Relaxed structures: CaIr4Zn8

One point defect at a time was put into CaIr4Zn8: Zn vacancy (next to 1 Ca, 4 Ir and 5 Zn); Zn vacancy (next to 4 Ir and 6 Zn); Ca-on-Ir antisite. The perfect cell has 26 atoms. Its lattice was held, and the atoms relaxed.

CaIr4Zn8 (I4/mmm), relaxed in PBEsol:
{"group": "I4/mmm", "cell": {"a": 8.511, "c": 5.535}, "sites": [["Ca", "2a", 0, 0, 0], ["Ir", "8f", 0.25, 0.25, 0.25], ["Zn", "8i", 0, 0.3289, 0], ["Zn", "8j", 0, 0.2303, 0.5]]}

A neutral Zn vacancy (next to 1 Ca, 4 Ir and 5 Zn) in CaIr4Zn8 (I4/mmm), 26-atom cell, relaxed in r2SCAN:
25
Lattice="0 0 5.5764 -8.5457 0 0 0 -8.5457 0" pbc="T T T"
Zn -4.353 -6.482 0
Zn -0.061 -5.848 0
Zn -6.308 -4.273 0
Zn -2.346 -4.273 0
Zn -0.061 -2.698 0
Zn -4.353 -2.063 0
Ca -7.794 0 0
Zn -2.415 0 0
Ir -2.189 -6.398 1.394
Ir -6.446 -6.338 1.422
Ir -6.446 -2.208 1.422
Ir -2.189 -2.147 1.394
Zn -4.303 -7.056 2.788
Zn -0.052 -6.565 2.788
Zn -7.196 -4.273 2.788
Ca -4.363 -4.273 2.788
Zn -1.564 -4.273 2.788
Zn -0.052 -1.981 2.788
Zn -4.303 -1.489 2.788
Zn -6.461 0 2.788
Zn -2.027 0 2.788
Ir -2.189 -6.398 4.183
Ir -6.446 -6.338 4.154
Ir -6.446 -2.208 4.154
Ir -2.189 -2.147 4.183

A neutral Zn vacancy (next to 1 Ca, 4 Ir and 5 Zn) in CaIr4Zn8 (I4/mmm), 26-atom cell, relaxed in PBEsol:
25
Lattice="0 0 5.5354 -8.5106 0 0 0 -8.5106 0" pbc="T T T"
Zn -4.328 -6.457 0
Zn -0.054 -5.782 0
Zn -6.247 -4.255 0
Zn -2.361 -4.255 0
Zn -0.054 -2.729 0
Zn -4.328 -2.054 0
Ca -7.832 0 0
Zn -2.434 0 0
Ir -2.176 -6.371 1.384
Ir -6.417 -6.32 1.405
Ir -6.417 -2.19 1.405
Ir -2.176 -2.14 1.384
Zn -4.286 -7.045 2.768
Zn -0.045 -6.56 2.768
Zn -7.174 -4.255 2.768
Ca -4.338 -4.255 2.768
Zn -1.526 -4.255 2.768
Zn -0.045 -1.95 2.768
Zn -4.286 -1.466 2.768
Zn -6.453 0 2.768
Zn -2.003 0 2.768
Ir -6.417 -6.32 4.13
Ir -6.417 -2.19 4.13
Ir -2.176 -6.371 4.151
Ir -2.176 -2.14 4.151

A neutral Zn vacancy (next to 4 Ir and 6 Zn) in CaIr4Zn8 (I4/mmm), 26-atom cell, relaxed in r2SCAN:
25
Lattice="0 0 5.5764 -8.5457 0 0 0 -8.5457 0" pbc="T T T"
Zn -4.288 -6.208 0
Zn -8.502 -5.694 0
Zn -2.288 -4.273 0
Zn -8.502 -2.852 0
Zn -4.288 -2.338 0
Ca -8.523 0 0
Zn -5.712 0 0
Zn -2.778 0 0
Ir -6.423 -6.417 1.352
Ir -2.137 -6.407 1.389
Ir -6.423 -2.129 1.352
Ir -2.137 -2.138 1.389
Zn -4.287 -7.047 2.788
Zn -8.539 -6.539 2.788
Zn -7.081 -4.273 2.788
Ca -4.317 -4.273 2.788
Zn -1.51 -4.273 2.788
Zn -8.539 -2.006 2.788
Zn -4.287 -1.499 2.788
Zn -6.542 0 2.788
Zn -1.989 0 2.788
Ir -6.423 -6.417 4.225
Ir -2.137 -6.407 4.188
Ir -6.423 -2.129 4.225
Ir -2.137 -2.138 4.188

A neutral Zn vacancy (next to 4 Ir and 6 Zn) in CaIr4Zn8 (I4/mmm), 26-atom cell, relaxed in PBEsol:
25
Lattice="0 0 5.5354 -8.5106 0 0 0 -8.5106 0" pbc="T T T"
Zn -4.272 -6.158 0
Zn -8.468 -5.652 0
Zn -2.29 -4.255 0
Zn -8.468 -2.859 0
Zn -4.272 -2.352 0
Ca -8.489 0 0
Zn -5.666 0 0
Zn -2.793 0 0
Ir -6.396 -6.386 1.344
Ir -6.396 -2.125 1.344
Ir -2.128 -6.381 1.378
Ir -2.128 -2.129 1.378
Zn -4.268 -7.041 2.768
Zn -8.505 -6.53 2.768
Zn -7.07 -4.255 2.768
Ca -4.295 -4.255 2.768
Zn -1.478 -4.255 2.768
Zn -8.505 -1.98 2.768
Zn -4.268 -1.47 2.768
Zn -6.53 0 2.768
Zn -1.963 0 2.768
Ir -6.396 -6.386 4.192
Ir -2.128 -6.381 4.157
Ir -6.396 -2.125 4.192
Ir -2.128 -2.129 4.157

A neutral Ca-on-Ir antisite in CaIr4Zn8 (I4/mmm), 26-atom cell, relaxed in r2SCAN:
26
Lattice="0 0 5.5764 -8.5457 0 0 0 -8.5457 0" pbc="T T T"
Zn -6.284 -4.275 0.018
Ca -0.111 -0.008 0.043
Zn -2.962 -8.471 0.079
Zn -2.176 -4.181 0.101
Zn -8.484 -5.64 0.25
Ir -6.452 -1.952 1.257
Ca -5.894 -6.931 1.393
Ir -2.231 -2.049 1.393
Ir -2.328 -6.374 1.529
Zn -7.186 -4.341 2.535
Ca -4.272 -4.169 2.742
Zn -0.099 -2.103 2.684
Zn -4.354 -1.318 2.706
Zn -1.875 -8.497 2.842
Zn -0.005 -6.542 2.768
Zn -1.47 -4.263 2.853
Zn -7.138 -0.139 2.966
Zn -4.034 -7.203 3.408
Ir -6.494 -2.361 3.996
Ir -6.396 -6.43 4.181
Ir -2.194 -2.086 4.181
Ir -1.919 -6.331 4.366
Zn -5.622 -0.246 4.953
Zn -4.14 -5.688 5.396
Zn -0.017 -2.81 5.508
Zn -4.329 -2.405 5.519

A neutral Ca-on-Ir antisite in CaIr4Zn8 (I4/mmm), 26-atom cell, relaxed in PBEsol:
26
Lattice="0 0 5.5354 -8.5106 0 0 0 -8.5106 0" pbc="T T T"
Zn -6.261 -4.254 0.03
Ca -0.115 -0.01 0.049
Zn -2.969 -8.441 0.088
Zn -2.164 -4.17 0.101
Zn -8.444 -5.612 0.238
Ir -6.422 -1.935 1.247
Ca -5.873 -6.899 1.382
Ir -2.219 -2.043 1.382
Ir -2.327 -6.351 1.518
Zn -7.161 -4.329 2.527
Zn -0.009 -6.512 2.734
Ca -4.252 -4.147 2.716
Zn -0.092 -2.099 2.664
Zn -4.332 -1.293 2.677
Zn -1.836 -8.464 2.824
Zn -1.454 -4.248 2.834
Zn -7.129 -0.126 2.954
Zn -4.024 -7.192 3.378
Ir -6.457 -2.346 3.965
Ir -6.378 -6.395 4.15
Ir -2.185 -2.078 4.15
Ir -1.917 -6.316 4.335
Zn -5.581 -0.238 4.922
Zn -4.136 -5.644 5.346
Zn -0.014 -2.808 5.466
Zn -4.309 -2.426 5.476
